Relaxed structures: MoP

Hydrostatic pressure was applied to MoP. The atoms and the lattice relaxed at each pressure.

MoP (P-6m2), at 4 GPa, relaxed in LDA (CP2K):
{"group": "P-6m2", "cell": {"a": 3.177, "c": 3.147}, "sites": [["Mo", "1e", "2/3", "1/3", 0], ["P", "1b", 0, 0, 0.5]]}

MoP (P-6m2), at 8 GPa, relaxed in LDA (CP2K):
{"group": "P-6m2", "cell": {"a": 3.158, "c": 3.137}, "sites": [["Mo", "1e", "2/3", "1/3", 0], ["P", "1b", 0, 0, 0.5]]}

MoP (P-6m2), at 16 GPa, relaxed in PBEsol (our DFT code):
{"group": "P-6m2", "cell": {"a": 3.131, "c": 3.134}, "sites": [["Mo", "1e", "2/3", "1/3", 0], ["P", "1b", 0, 0, 0.5]]}

MoP (P-6m2), at 16 GPa, relaxed in PBE (VASP):
{"group": "P-6m2", "cell": {"a": 3.158, "c": 3.151}, "sites": [["Mo", "1e", "2/3", "1/3", 0], ["P", "1b", 0, 0, 0.5]]}

MoP (P-6m2), at 16 GPa, relaxed in r2SCAN (our DFT code):
{"group": "P-6m2", "cell": {"a": 3.157, "c": 3.14}, "sites": [["Mo", "1e", "2/3", "1/3", 0], ["P", "1b", 0, 0, 0.5]]}

MoP (P-6m2), at 16 GPa, relaxed in LDA (CP2K):
{"group": "P-6m2", "cell": {"a": 3.124, "c": 3.121}, "sites": [["Mo", "1e", "2/3", "1/3", 0], ["P", "1b", 0, 0, 0.5]]}
